Relaxed structures: Pb3Sn2S2Se3

The amount of Br in Pb3Sn2S2Se3 was varied, by putting it in place of one S atom (next to 6 Pb) in cells of 40 and 20 atoms. In each cell the atoms and the lattice relaxed.

Pb3Sn2S2Se3 (R3m), relaxed in r2SCAN:
{"group": "R3m", "cell": {"a": 4.267, "c": 52.258}, "sites": [["Pb", "3a", 0, 0, 0.0011], ["Pb", "3a", 0, 0, 0.1979], ["Pb", "3a", 0, 0, 0.3996], ["S", "3a", 0, 0, 0.4988], ["S", "3a", 0, 0, 0.7006], ["Se", "3a", 0, 0, 0.1018], ["Se", "3a", 0, 0, 0.2994], ["Se", "3a", 0, 0, 0.9], ["Sn", "3a", 0, 0, 0.5995], ["Sn", "3a", 0, 0, 0.8013]]}

Pb3Sn2S2Se3 (R3m), relaxed in HSE06:
{"group": "R3m", "cell": {"a": 4.253, "c": 52.33}, "sites": [["Pb", "3a", 0, 0, 0.6015], ["Pb", "3a", 0, 0, 0.8031], ["Pb", "3a", 0, 0, 0.9999], ["S", "3a", 0, 0, 0.2984], ["S", "3a", 0, 0, 0.4999], ["Se", "3a", 0, 0, 0.0991], ["Se", "3a", 0, 0, 0.6996], ["Se", "3a", 0, 0, 0.8975], ["Sn", "3a", 0, 0, 0.1997], ["Sn", "3a", 0, 0, 0.4013]]}

Br substituting for S (next to 6 Pb) in Pb3Sn2S2Se3 (R3m), 12.5% Br, relaxed in r2SCAN:
{"group": "R3m", "cell": {"a": 8.585, "c": 52.663}, "sites": [["Br", "3a", 0, 0, 0.2006], ["Pb", "3a", 0, 0, 0.5008], ["Pb", "3a", 0, 0, 0.6966], ["Pb", "3a", 0, 0, 0.8985], ["Pb", "9b", 0.0124, 0.5062, 0.4979], ["Pb", "9b", 0.1689, 0.3379, 0.0304], ["Pb", "9b", 0.1778, 0.3555, 0.2341], ["S", "3a", 0, 0, 0.998], ["S", "9b", 0.0062, 0.5031, 0.2021], ["S", "9b", 0.0099, 0.5049, 0.0006], ["Se", "3a", 0, 0, 0.3998], ["Se", "3a", 0, 0, 0.6022], ["Se", "3a", 0, 0, 0.7984], ["Se", "9b", 0.0032, 0.5016, 0.8004], ["Se", "9b", 0.005, 0.5025, 0.4009], ["Se", "9b", 0.0064, 0.5032, 0.6032], ["Sn", "3a", 0, 0, 0.0996], ["Sn", "3a", 0, 0, 0.3021], ["Sn", "9b", 0.0003, 0.5001, 0.0973], ["Sn", "9b", 0.1742, 0.3485, 0.6343]]}

Br substituting for S (next to 6 Pb) in Pb3Sn2S2Se3 (R3m), 12.5% Br, relaxed in PBEsol:
{"group": "R3m", "cell": {"a": 8.467, "c": 51.789}, "sites": [["Br", "3a", 0, 0, 0.7005], ["Pb", "3a", 0, 0, 0.0015], ["Pb", "3a", 0, 0, 0.1978], ["Pb", "3a", 0, 0, 0.3994], ["Pb", "9b", 0.017, 0.5085, 0.9992], ["Pb", "9b", 0.1667, 0.3334, 0.5312], ["Pb", "9b", 0.1751, 0.3502, 0.7351], ["S", "3a", 0, 0, 0.4987], ["S", "9b", 0.1667, 0.3334, 0.8321], ["S", "9b", 0.1667, 0.3335, 0.0339], ["Se", "3a", 0, 0, 0.1032], ["Se", "3a", 0, 0, 0.2978], ["Se", "3a", 0, 0, 0.8995], ["Se", "9b", 0.0008, 0.5004, 0.102], ["Se", "9b", 0.1669, 0.3339, 0.2331], ["Se", "9b", 0.1672, 0.3344, 0.6325], ["Sn", "3a", 0, 0, 0.5996], ["Sn", "3a", 0, 0, 0.8015], ["Sn", "9b", 0.0058, 0.5029, 0.5986], ["Sn", "9b", 0.1696, 0.3393, 0.1358]]}

Br substituting for S (next to 6 Pb) in Pb3Sn2S2Se3 (R3m), 12.5% Br, relaxed in HSE06:
{"group": "R3m", "cell": {"a": 8.572, "c": 52.793}, "sites": [["Br", "3a", 0, 0, 0.7995], ["Pb", "3a", 0, 0, 0.1012], ["Pb", "3a", 0, 0, 0.3031], ["Pb", "3a", 0, 0, 0.499], ["Pb", "9b", 0.0064, 0.5032, 0.303], ["Pb", "9b", 0.0237, 0.5118, 0.0994], ["Pb", "9b", 0.1724, 0.3448, 0.8356], ["S", "3a", 0, 0, 0.0021], ["S", "9b", 0.1707, 0.3413, 0.1311], ["S", "9b", 0.1729, 0.3458, 0.3327], ["Se", "3a", 0, 0, 0.2015], ["Se", "3a", 0, 0, 0.398], ["Se", "3a", 0, 0, 0.6002], ["Se", "9b", 0.1687, 0.3375, 0.533], ["Se", "9b", 0.1699, 0.3397, 0.9324], ["Se", "9b", 0.1708, 0.3416, 0.7301], ["Sn", "3a", 0, 0, 0.6974], ["Sn", "3a", 0, 0, 0.9002], ["Sn", "9b", 0.0011, 0.5006, 0.9029], ["Sn", "9b", 0.0175, 0.5088, 0.6991]]}

Br substituting for S (next to 6 Pb) in Pb3Sn2S2Se3 (R3m), 25% Br, relaxed in r2SCAN:
20
Lattice="-2.1354 -3.6987 0 2.1354 -3.6987 0 -2.1354 -1.2329 35.9334" pbc="T T T"
Br 0 -2.466 1.84
Pb 0 -4.932 4.065
Se -2.135 -3.699 5.687
Sn 0 -2.466 7.663
S 0 -4.932 9.077
Pb -2.135 -3.699 10.989
Se 0 -2.466 12.711
Sn 0 -4.932 14.544
Se -2.135 -3.699 16.204
Pb -2.135 -6.164 18.097
S 0 -4.932 19.79
Pb -2.135 -3.699 21.469
Se -2.135 -6.164 23.377
Sn 0 -4.932 25.029
S -2.135 -3.699 26.749
Pb -2.135 -6.164 28.313
Se 0 -4.932 30.357
Sn -2.135 -3.699 31.916
Se -2.135 -6.164 33.907
Pb 0 -4.932 35.519

Br substituting for S (next to 6 Pb) in Pb3Sn2S2Se3 (R3m), 25% Br, relaxed in PBEsol:
20
Lattice="-2.1058 -3.6474 0 2.1058 -3.6474 0 -2.1058 -1.2158 35.4512" pbc="T T T"
Br 0 -2.432 1.808
Pb 0 -4.863 3.986
Se -2.106 -3.647 5.641
Sn 0 -2.432 7.531
S 0 -4.863 8.97
Pb -2.106 -3.647 10.804
Se 0 -2.432 12.544
Sn 0 -4.863 14.329
Se -2.106 -3.647 15.988
Pb -2.106 -6.079 17.852
S 0 -4.863 19.523
Pb -2.106 -3.647 21.195
Se -2.106 -6.079 23.063
Sn 0 -4.863 24.726
S -2.106 -3.647 26.377
Pb -2.106 -6.079 27.969
Se 0 -4.863 29.93
Sn -2.106 -3.647 31.523
Se -2.106 -6.079 33.415
Pb 0 -4.863 35.064

Br substituting for S (next to 6 Pb) in Pb3Sn2S2Se3 (R3m), 25% Br, relaxed in HSE06:
20
Lattice="-2.1334 -3.6951 0 2.1334 -3.6951 0 -2.1334 -1.2317 35.874" pbc="T T T"
Br 0 -2.463 1.834
Pb 0 -4.927 4.062
Se -2.133 -3.695 5.677
Sn 0 -2.463 7.653
S 0 -4.927 9.066
Pb -2.133 -3.695 10.974
Se 0 -2.463 12.691
Sn 0 -4.927 14.52
Se -2.133 -3.695 16.179
Pb -2.133 -6.158 18.065
S 0 -4.927 19.757
Pb -2.133 -3.695 21.431
Se -2.133 -6.158 23.336
Sn 0 -4.927 24.987
S -2.133 -3.695 26.71
Pb -2.133 -6.158 28.266
Se 0 -4.927 30.307
Sn -2.133 -3.695 31.862
Se -2.133 -6.158 33.847
Pb 0 -4.927 35.452
